Relaxed structures: Au3In2Sn

In Au3In2Sn, every In atom was replaced by Pd, Ag or Sb. Each began in the structure of Au3In2Sn, and the atoms and the lattice relaxed within its symmetry.

Au3In2Sn (C2/m), unstable to distortion according to a learned potential, relaxed in AM05 (SIESTA):
{"group": "C2/m", "cell": {"a": 8.431, "b": 5.313, "c": 6.0, "beta": 113.01}, "sites": [["Au", "2c", 0, 0, 0.5], ["Au", "4i", 0.1613, 0.5, 0.9698], ["In", "4i", 0.1558, 0.5, 0.4527], ["Sn", "2a", 0, 0, 0]]}

Au3Ag2Sn (C2/m), unstable to distortion according to a learned potential, relaxed in AM05 (SIESTA):
{"group": "C2/m", "cell": {"a": 9.112, "b": 4.829, "c": 5.714, "beta": 121.77}, "sites": [["Ag", "4i", 0.1639, 0.5, 0.5038], ["Au", "2c", 0, 0, 0.5], ["Au", "4i", 0.1685, 0.5, 0.0098], ["Sn", "2a", 0, 0, 0]]}

Au3Pd2Sn (C2/m), held on the lattice of Au3In2Sn, relaxed in PBEsol (our DFT code):
{"group": "C2/m", "cell": {"a": 8.252, "b": 5.331, "c": 6.141, "beta": 112.37}, "sites": [["Au", "2c", 0, 0, 0.5], ["Au", "4i", 0.1405, 0.5, 0.9289], ["Pd", "4i", 0.1667, 0.5, 0.495], ["Sn", "2a", 0, 0, 0]]}
